Relaxed structures: AsOF

Hydrostatic pressure was applied to AsOF. The atoms and the lattice relaxed at each pressure.

AsOF (P-1), relaxed in r2SCAN+D3(BJ) (our DFT code) (doubtful):
{"group": "P-1", "cell": {"a": 4.189, "b": 4.669, "c": 5.244, "alpha": 65.67, "beta": 84.77, "gamma": 83.7}, "sites": [["As", "2i", 0.1997, 0.6124, 0.7587], ["F", "2i", 0.1894, 0.0059, 0.7289], ["O", "2i", 0.2346, 0.4204, 0.1319]]}

AsOF (P-1), relaxed in rVV10 (our DFT code):
{"group": "P-1", "cell": {"a": 4.193, "b": 4.575, "c": 5.296, "alpha": 66.49, "beta": 85.87, "gamma": 85.08}, "sites": [["As", "2i", 0.2115, 0.6147, 0.7584], ["F", "2i", 0.1995, 0.0319, 0.7236], ["O", "2i", 0.238, 0.4234, 0.1343]]}

AsOF (P-1), relaxed in HSE06+D3 (VASP):
{"group": "P-1", "cell": {"a": 4.207, "b": 4.699, "c": 5.569, "alpha": 65.66, "beta": 88.68, "gamma": 80.62}, "sites": [["As", "2i", 0.1994, 0.375, 0.2267], ["F", "2i", 0.1679, 0.7279, 0.2771], ["O", "2i", 0.2324, 0.5526, 0.8749]]}

AsOF (P-1), at 2 GPa, relaxed in r2SCAN+D3(BJ) (our DFT code):
{"group": "P-1", "cell": {"a": 4.044, "b": 4.553, "c": 4.933, "alpha": 67.13, "beta": 86.63, "gamma": 86.88}, "sites": [["As", "2i", 0.2176, 0.6209, 0.7474], ["F", "2i", 0.2208, 0.013, 0.7421], ["O", "2i", 0.2401, 0.411, 0.1379]]}

AsOF (P-1), at 2 GPa, relaxed in rVV10 (our DFT code):
{"group": "P-1", "cell": {"a": 4.091, "b": 4.491, "c": 5.01, "alpha": 67.83, "beta": 87.23, "gamma": 87.49}, "sites": [["As", "2i", 0.2291, 0.6208, 0.7483], ["F", "2i", 0.226, 0.0362, 0.7352], ["O", "2i", 0.2421, 0.4179, 0.1402]]}

AsOF (P-1), at 2 GPa, relaxed in HSE06+D3 (VASP):
{"group": "P-1", "cell": {"a": 4.041, "b": 4.543, "c": 5.087, "alpha": 67.81, "beta": 86.42, "gamma": 85.55}, "sites": [["As", "2i", 0.2138, 0.611, 0.7561], ["F", "2i", 0.2075, 0.0105, 0.7376], ["O", "2i", 0.2404, 0.4193, 0.1339]]}

AsOF (P-1), at 4 GPa, relaxed in r2SCAN+D3(BJ) (our DFT code):
{"group": "P-1", "cell": {"a": 3.926, "b": 4.497, "c": 4.78, "alpha": 67.6, "beta": 89.87, "gamma": 89.9}, "sites": [["As", "2i", 0.2481, 0.6258, 0.741], ["F", "2i", 0.2489, 0.0165, 0.7505], ["O", "2i", 0.2496, 0.4035, 0.1409]]}

AsOF (P-1), at 4 GPa, relaxed in HSE06+D3 (VASP):
{"group": "P-1", "cell": {"a": 3.905, "b": 4.478, "c": 4.882, "alpha": 68.6, "beta": 89.9, "gamma": 89.9}, "sites": [["As", "2i", 0.2484, 0.6168, 0.7474], ["F", "2i", 0.2489, 0.0149, 0.7457], ["O", "2i", 0.2497, 0.4115, 0.1378]]}

AsOF (P-1), at 8 GPa, relaxed in r2SCAN+D3(BJ) (our DFT code) (doubtful):
{"group": "P-1", "cell": {"a": 3.89, "b": 4.403, "c": 4.599, "alpha": 67.69, "beta": 89.98, "gamma": 89.99}, "sites": [["As", "2i", 0.2499, 0.6321, 0.7317], ["F", "2i", 0.2499, 0.0239, 0.7589], ["O", "2i", 0.2499, 0.3969, 0.1449]]}

AsOF (P-1), at 8 GPa, relaxed in rVV10 (our DFT code):
{"group": "P-1", "cell": {"a": 3.988, "b": 4.362, "c": 4.671, "alpha": 68.14, "beta": 89.92, "gamma": 89.94}, "sites": [["As", "2i", 0.2498, 0.6315, 0.7322], ["F", "2i", 0.2496, 0.0451, 0.7535], ["O", "2i", 0.2498, 0.4065, 0.1485]]}

AsOF (P-1), at 8 GPa, relaxed in HSE06+D3 (VASP):
{"group": "P-1", "cell": {"a": 3.864, "b": 4.377, "c": 4.68, "alpha": 68.74, "beta": 89.98, "gamma": 89.98}, "sites": [["As", "2i", 0.2501, 0.3775, 0.2632], ["F", "2i", 0.2501, 0.9757, 0.2495], ["O", "2i", 0.2501, 0.5952, 0.858]]}

AsOF (P-1), at 8 GPa, relaxed in PBEsol+D3 (SIESTA):
{"group": "P-1", "cell": {"a": 3.957, "b": 4.298, "c": 4.557, "alpha": 67.53, "beta": 89.99, "gamma": 89.98}, "sites": [["As", "2i", 0.2499, 0.3685, 0.2783], ["F", "2i", 0.2501, 0.9503, 0.2445], ["O", "2i", 0.25, 0.604, 0.8468]]}
